Relaxed structures: Mg3Zn5S5Se3

One point defect at a time was put into Mg3Zn5S5Se3: Zn-on-Mg antisite (site 3 of 3); Zn vacancy (site 2 of 5); F interstitial. The perfect cell has 48 atoms. Its lattice was held, and the atoms relaxed.

Mg3Zn5S5Se3 (P3m1), relaxed in r2SCAN+D3(BJ):
{"group": "P3m1", "cell": {"a": 3.937, "c": 25.709}, "sites": [["Mg", "1a", 0, 0, 0.5019], ["Mg", "1b", "1/3", "2/3", 0.7471], ["Mg", "1c", "2/3", "1/3", 0.874], ["S", "1a", 0, 0, 0.5969], ["S", "1b", "1/3", "2/3", 0.4702], ["S", "1b", "1/3", "2/3", 0.8419], ["S", "1c", "2/3", "1/3", 0.7152], ["S", "1c", "2/3", "1/3", 0.9691], ["Se", "1a", 0, 0, 0.0915], ["Se", "1b", "1/3", "2/3", 0.2189], ["Se", "1c", "2/3", "1/3", 0.3467], ["Zn", "1a", 0, 0, 0.9965], ["Zn", "1b", "1/3", "2/3", 0.1241], ["Zn", "1b", "1/3", "2/3", 0.3799], ["Zn", "1c", "2/3", "1/3", 0.2518], ["Zn", "1c", "2/3", "1/3", 0.6247]]}

A neutral Zn-on-Mg antisite (site 3 of 3) in Mg3Zn5S5Se3 (P3m1), 48-atom cell, relaxed in r2SCAN:
{"group": "P31m", "cell": {"a": 6.854, "c": 25.85}, "sites": [["Mg", "2b", "1/3", "2/3", 0.4984], ["Mg", "3c", 0, 0.3332, 0.1264], ["Mg", "3c", 0, 0.666, 0.2538], ["S", "1a", 0, 0, 0.4063], ["S", "2b", "1/3", "2/3", 0.4037], ["S", "3c", 0, 0.3323, 0.286], ["S", "3c", 0, 0.3333, 0.0311], ["S", "3c", 0, 0.6665, 0.1589], ["S", "3c", 0, 0.6772, 0.5284], ["Se", "1a", 0, 0, 0.9083], ["Se", "2b", "1/3", "2/3", 0.9082], ["Se", "3c", 0, 0.3353, 0.6522], ["Se", "3c", 0, 0.667, 0.7804], ["Zn", "1a", 0, 0, 0.0033], ["Zn", "1a", 0, 0, 0.4978], ["Zn", "2b", "1/3", "2/3", 0.0033], ["Zn", "3c", 0, 0.3322, 0.3766], ["Zn", "3c", 0, 0.3338, 0.7473], ["Zn", "3c", 0, 0.6667, 0.8754], ["Zn", "3c", 0, 0.6699, 0.6188]]}

A neutral Zn-on-Mg antisite (site 3 of 3) in Mg3Zn5S5Se3 (P3m1), 48-atom cell, relaxed in PBEsol:
{"group": "P31m", "cell": {"a": 6.822, "c": 25.744}, "sites": [["Mg", "2b", "1/3", "2/3", 0.5013], ["Mg", "3c", 0, 0.3341, 0.746], ["Mg", "3c", 0, 0.6668, 0.8741], ["S", "1a", 0, 0, 0.5933], ["S", "2b", "1/3", "2/3", 0.5963], ["S", "3c", 0, 0.3214, 0.4712], ["S", "3c", 0, 0.3335, 0.8412], ["S", "3c", 0, 0.6667, 0.9697], ["S", "3c", 0, 0.6679, 0.7133], ["Se", "1a", 0, 0, 0.092], ["Se", "2b", "1/3", "2/3", 0.0921], ["Se", "3c", 0, 0.3329, 0.2197], ["Se", "3c", 0, 0.6644, 0.3477], ["Zn", "1a", 0, 0, 0.502], ["Zn", "1a", 0, 0, 0.9971], ["Zn", "2b", "1/3", "2/3", 0.9971], ["Zn", "3c", 0, 0.3299, 0.381], ["Zn", "3c", 0, 0.3332, 0.1249], ["Zn", "3c", 0, 0.6661, 0.2527], ["Zn", "3c", 0, 0.668, 0.6229]]}

A neutral Zn-on-Mg antisite (site 3 of 3) in Mg3Zn5S5Se3 (P3m1), 48-atom cell, relaxed in r2SCAN+D3(BJ):
{"group": "P31m", "cell": {"a": 6.818, "c": 25.709}, "sites": [["Mg", "2b", "1/3", "2/3", 0.4984], ["Mg", "3c", 0, 0.3332, 0.1264], ["Mg", "3c", 0, 0.666, 0.2538], ["S", "1a", 0, 0, 0.4063], ["S", "2b", "1/3", "2/3", 0.4037], ["S", "3c", 0, 0.3323, 0.286], ["S", "3c", 0, 0.3333, 0.0311], ["S", "3c", 0, 0.6665, 0.1588], ["S", "3c", 0, 0.6771, 0.5283], ["Se", "1a", 0, 0, 0.9083], ["Se", "2b", "1/3", "2/3", 0.9083], ["Se", "3c", 0, 0.3353, 0.6522], ["Se", "3c", 0, 0.667, 0.7804], ["Zn", "1a", 0, 0, 0.0034], ["Zn", "1a", 0, 0, 0.4978], ["Zn", "2b", "1/3", "2/3", 0.0034], ["Zn", "3c", 0, 0.3322, 0.3767], ["Zn", "3c", 0, 0.3338, 0.7473], ["Zn", "3c", 0, 0.6667, 0.8754], ["Zn", "3c", 0, 0.6698, 0.6188]]}

A neutral Zn vacancy (site 2 of 5) in Mg3Zn5S5Se3 (P3m1), 48-atom cell, relaxed in r2SCAN:
{"group": "P31m", "cell": {"a": 6.854, "c": 25.85}, "sites": [["Mg", "1a", 0, 0, 0.4977], ["Mg", "2b", "1/3", "2/3", 0.4978], ["Mg", "3c", 0, 0.3332, 0.1234], ["Mg", "3c", 0, 0.6669, 0.2514], ["S", "1a", 0, 0, 0.4031], ["S", "2b", "1/3", "2/3", 0.4032], ["S", "3c", 0, 0.3335, 0.2844], ["S", "3c", 0, 0.3507, 0.0289], ["S", "3c", 0, 0.6667, 0.5305], ["S", "3c", 0, 0.6672, 0.1571], ["Se", "1a", 0, 0, 0.915], ["Se", "2b", "1/3", "2/3", 0.9076], ["Se", "3c", 0, 0.3336, 0.6543], ["Se", "3c", 0, 0.6677, 0.7823], ["Zn", "2b", "1/3", "2/3", 0.005], ["Zn", "3c", 0, 0.3334, 0.3742], ["Zn", "3c", 0, 0.3336, 0.7492], ["Zn", "3c", 0, 0.6668, 0.6203], ["Zn", "3c", 0, 0.6766, 0.8783]]}

A neutral Zn vacancy (site 2 of 5) in Mg3Zn5S5Se3 (P3m1), 48-atom cell, relaxed in PBEsol:
{"group": "P31m", "cell": {"a": 6.822, "c": 25.744}, "sites": [["Mg", "1a", 0, 0, 0.5022], ["Mg", "2b", "1/3", "2/3", 0.5021], ["Mg", "3c", 0, 0.3331, 0.7492], ["Mg", "3c", 0, 0.6669, 0.8781], ["S", "1a", 0, 0, 0.5972], ["S", "2b", "1/3", "2/3", 0.5971], ["S", "3c", 0, 0.333, 0.8437], ["S", "3c", 0, 0.3332, 0.4687], ["S", "3c", 0, 0.6536, 0.973], ["S", "3c", 0, 0.6665, 0.7155], ["Se", "1a", 0, 0, 0.0822], ["Se", "2b", "1/3", "2/3", 0.0925], ["Se", "3c", 0, 0.3318, 0.2169], ["Se", "3c", 0, 0.6663, 0.3451], ["Zn", "2b", "1/3", "2/3", 0.9952], ["Zn", "3c", 0, 0.3207, 0.1212], ["Zn", "3c", 0, 0.3332, 0.3791], ["Zn", "3c", 0, 0.6661, 0.2503], ["Zn", "3c", 0, 0.6666, 0.6257]]}

A neutral Zn vacancy (site 2 of 5) in Mg3Zn5S5Se3 (P3m1), 48-atom cell, relaxed in r2SCAN+D3(BJ):
{"group": "P31m", "cell": {"a": 6.818, "c": 25.709}, "sites": [["Mg", "1a", 0, 0, 0.4977], ["Mg", "2b", "1/3", "2/3", 0.4977], ["Mg", "3c", 0, 0.3324, 0.1227], ["Mg", "3c", 0, 0.6668, 0.2509], ["S", "1a", 0, 0, 0.4031], ["S", "2b", "1/3", "2/3", 0.4031], ["S", "3c", 0, 0.3334, 0.2841], ["S", "3c", 0, 0.3455, 0.028], ["S", "3c", 0, 0.6666, 0.1566], ["S", "3c", 0, 0.6668, 0.5306], ["Se", "1a", 0, 0, 0.917], ["Se", "2b", "1/3", "2/3", 0.9077], ["Se", "3c", 0, 0.3336, 0.6546], ["Se", "3c", 0, 0.6681, 0.7829], ["Zn", "2b", "1/3", "2/3", 0.0052], ["Zn", "3c", 0, 0.3334, 0.3741], ["Zn", "3c", 0, 0.3339, 0.7496], ["Zn", "3c", 0, 0.6668, 0.6206], ["Zn", "3c", 0, 0.6781, 0.8788]]}

A neutral F interstitial in Mg3Zn5S5Se3 (P3m1), 48-atom cell, spin-polarized, relaxed in r2SCAN:
{"group": "P31m", "cell": {"a": 6.854, "c": 25.85}, "sites": [["F", "1a", 0, 0, 0.2361], ["Mg", "1a", 0, 0, 0.4943], ["Mg", "2b", "1/3", "2/3", 0.4996], ["Mg", "3c", 0, 0.3299, 0.1251], ["Mg", "3c", 0, 0.7166, 0.2502], ["S", "1a", 0, 0, 0.3993], ["S", "2b", "1/3", "2/3", 0.4061], ["S", "3c", 0, 0.3329, 0.029], ["S", "3c", 0, 0.3818, 0.2867], ["S", "3c", 0, 0.6622, 0.1551], ["S", "3c", 0, 0.6703, 0.5302], ["Se", "1a", 0, 0, 0.9073], ["Se", "2b", "1/3", "2/3", 0.9075], ["Se", "3c", 0, 0.3346, 0.6532], ["Se", "3c", 0, 0.6668, 0.7805], ["Zn", "1a", 0, 0, 0.0031], ["Zn", "2b", "1/3", "2/3", 0.0035], ["Zn", "3c", 0, 0.3335, 0.7475], ["Zn", "3c", 0, 0.343, 0.3747], ["Zn", "3c", 0, 0.6665, 0.8754], ["Zn", "3c", 0, 0.6688, 0.6195]]}

A neutral F interstitial in Mg3Zn5S5Se3 (P3m1), 48-atom cell, spin-polarized, relaxed in PBEsol:
{"group": "P31m", "cell": {"a": 6.822, "c": 25.744}, "sites": [["F", "1a", 0, 0, 0.7658], ["Mg", "1a", 0, 0, 0.5056], ["Mg", "2b", "1/3", "2/3", 0.5002], ["Mg", "3c", 0, 0.2843, 0.7496], ["Mg", "3c", 0, 0.6715, 0.8754], ["S", "1a", 0, 0, 0.6008], ["S", "2b", "1/3", "2/3", 0.5941], ["S", "3c", 0, 0.3295, 0.4691], ["S", "3c", 0, 0.3393, 0.845], ["S", "3c", 0, 0.6199, 0.7129], ["S", "3c", 0, 0.6672, 0.9719], ["Se", "1a", 0, 0, 0.0929], ["Se", "2b", "1/3", "2/3", 0.0926], ["Se", "3c", 0, 0.3332, 0.2194], ["Se", "3c", 0, 0.6654, 0.3465], ["Zn", "1a", 0, 0, 0.9972], ["Zn", "2b", "1/3", "2/3", 0.9967], ["Zn", "3c", 0, 0.3313, 0.38], ["Zn", "3c", 0, 0.3336, 0.1247], ["Zn", "3c", 0, 0.6577, 0.6252], ["Zn", "3c", 0, 0.6665, 0.2523]]}

A neutral F interstitial in Mg3Zn5S5Se3 (P3m1), 48-atom cell, spin-polarized, relaxed in r2SCAN+D3(BJ):
{"group": "P31m", "cell": {"a": 6.818, "c": 25.709}, "sites": [["F", "1a", 0, 0, 0.2353], ["Mg", "1a", 0, 0, 0.494], ["Mg", "2b", "1/3", "2/3", 0.4996], ["Mg", "3c", 0, 0.3294, 0.1251], ["Mg", "3c", 0, 0.7164, 0.2501], ["S", "1a", 0, 0, 0.399], ["S", "2b", "1/3", "2/3", 0.406], ["S", "3c", 0, 0.3329, 0.029], ["S", "3c", 0, 0.3816, 0.2865], ["S", "3c", 0, 0.6616, 0.155], ["S", "3c", 0, 0.6706, 0.5301], ["Se", "1a", 0, 0, 0.9075], ["Se", "2b", "1/3", "2/3", 0.9077], ["Se", "3c", 0, 0.3347, 0.6532], ["Se", "3c", 0, 0.6668, 0.7807], ["Zn", "1a", 0, 0, 0.0033], ["Zn", "2b", "1/3", "2/3", 0.0038], ["Zn", "3c", 0, 0.3335, 0.7476], ["Zn", "3c", 0, 0.3428, 0.3746], ["Zn", "3c", 0, 0.6665, 0.8755], ["Zn", "3c", 0, 0.6689, 0.6195]]}
